Relaxed structures: Sn4BiTe5

One point defect at a time was put into Sn4BiTe5: Bi-on-Te antisite (site 1 of 3); Bi-on-Te antisite (site 3 of 3). The perfect cell has 30 atoms. Its lattice was held, and the atoms relaxed.

Sn4BiTe5 (R-3m), relaxed in r2SCAN:
{"group": "R-3m", "cell": {"a": 4.603, "c": 53.141}, "sites": [["Bi", "3a", 0, 0, 0], ["Sn", "6c", 0, 0, 0.1998], ["Sn", "6c", 0, 0, 0.4008], ["Te", "3b", 0, 0, 0.5], ["Te", "6c", 0, 0, 0.0997], ["Te", "6c", 0, 0, 0.2999]]}

Sn4BiTe5 (started in R-3m), relaxed in PBEsol (doubtful: it relaxed to a cell whose proportions differ from the given one's by over 8%):
{"group": "C2/m", "cell": {"a": 7.893, "b": 4.557, "c": 17.608, "beta": 98.59}, "sites": [["Bi", "2a", 0, 0, 0], ["Sn", "4i", 0.0988, 0.5, 0.7966], ["Sn", "4i", 0.1996, 0, 0.5991], ["Te", "2d", 0, 0.5, 0.5], ["Te", "4i", 0.0999, 0, 0.2996], ["Te", "4i", 0.2003, 0.5, 0.1009]]}

A neutral Bi-on-Te antisite (site 1 of 3) in Sn4BiTe5 (R-3m), 30-atom cell, relaxed in r2SCAN:
{"group": "C2/m", "cell": {"a": 7.973, "b": 13.81, "c": 17.912, "beta": 98.53}, "sites": [["Bi", "2a", 0, 0, 0], ["Bi", "2d", 0, 0.5, 0.5], ["Bi", "4g", 0, 0.3333, 0], ["Sn", "4i", 0.0988, 0.5, 0.7949], ["Sn", "4i", 0.2049, 0, 0.5974], ["Sn", "8j", 0.0989, 0.1669, 0.7963], ["Sn", "8j", 0.1965, 0.3363, 0.5975], ["Te", "4h", 0, 0.1666, 0.5], ["Te", "4i", 0.1002, 0, 0.2979], ["Te", "4i", 0.2008, 0.5, 0.0994], ["Te", "8j", 0.0992, 0.3336, 0.2979], ["Te", "8j", 0.1999, 0.167, 0.0996]]}

A neutral Bi-on-Te antisite (site 1 of 3) in Sn4BiTe5 (R-3m), 30-atom cell, relaxed in PBEsol (doubtful: it relaxed to a cell whose proportions differ from the given one's by over 8%):
{"group": "C2/m", "cell": {"a": 7.893, "b": 13.672, "c": 17.608, "beta": 98.59}, "sites": [["Bi", "2a", 0, 0, 0], ["Bi", "2d", 0, 0.5, 0.5], ["Bi", "4g", 0, 0.3331, 0], ["Sn", "4i", 0.0985, 0.5, 0.7946], ["Sn", "4i", 0.2036, 0, 0.5978], ["Sn", "8j", 0.0988, 0.1668, 0.7963], ["Sn", "8j", 0.1973, 0.3355, 0.5979], ["Te", "4h", 0, 0.1667, 0.5], ["Te", "4i", 0.099, 0, 0.2986], ["Te", "4i", 0.2002, 0.5, 0.1003], ["Te", "8j", 0.1001, 0.333, 0.2986], ["Te", "8j", 0.2006, 0.1666, 0.1004]]}

A neutral Bi-on-Te antisite (site 3 of 3) in Sn4BiTe5 (R-3m), 30-atom cell, relaxed in r2SCAN:
30
Lattice="6.9048 3.9865 0 -6.9048 3.9865 0 -2.3016 1.3288 17.7136" pbc="T T T"
Te -2.277 1.346 1.867
Te -4.633 5.333 1.867
Te -0.002 5.286 1.867
Sn -4.6 2.655 3.543
Sn 0.003 2.656 3.524
Sn -2.298 6.643 3.543
Te -2.318 3.996 5.377
Te 2.311 3.997 5.375
Te -0.004 7.96 5.375
Sn -2.296 1.325 7.042
Sn -4.596 5.311 7.043
Sn 0.006 5.312 7.042
Te -4.606 2.662 8.915
Te -0.006 2.661 8.921
Te -2.307 6.644 8.915
Sn -6.898 3.983 10.559
Sn -2.295 3.983 10.56
Sn 2.308 3.982 10.559
Te -2.307 1.334 12.454
Te -4.609 5.319 12.453
Te -0.007 5.318 12.454
Sn 0.027 2.642 14.06
Sn 2.284 6.628 14.059
Sn -2.296 6.667 14.059
Bi -2.307 3.989 15.919
Te -6.912 3.99 15.999
Te 2.295 3.991 15.999
Bi -2.299 1.405 17.642
Bi -4.533 5.275 17.643
Bi -0.065 5.275 17.642

A neutral Bi-on-Te antisite (site 3 of 3) in Sn4BiTe5 (R-3m), 30-atom cell, relaxed in PBEsol (doubtful: it relaxed to a cell whose proportions differ from the given one's by over 8%):
30
Lattice="6.8359 3.9467 0 -6.8359 3.9467 0 -2.2786 1.3156 17.4098" pbc="T T T"
Te -2.266 1.322 1.805
Te 0 5.248 1.805
Te -4.568 5.269 1.807
Sn -4.557 2.631 3.533
Sn 0 2.631 3.503
Sn -2.278 6.578 3.533
Te -2.282 3.949 5.254
Te 2.282 3.949 5.254
Te 0 7.889 5.254
Sn -2.276 1.316 6.964
Sn -4.557 5.262 6.964
Sn 0.001 5.26 6.964
Te -4.558 2.632 8.724
Te -0.001 2.632 8.728
Te -2.28 6.578 8.724
Sn -2.279 3.947 10.414
Sn 2.282 3.947 10.412
Sn 0.001 7.89 10.412
Te -2.28 1.323 12.193
Te -4.555 5.261 12.193
Te -0.007 5.259 12.193
Sn 0.025 2.617 13.845
Sn -2.277 6.604 13.843
Sn 2.256 6.563 13.843
Bi -2.281 3.948 15.608
Te 2.277 3.949 15.68
Te -0.002 7.894 15.68
Bi -2.278 1.385 17.376
Bi -4.497 5.227 17.375
Bi -0.059 5.227 17.376
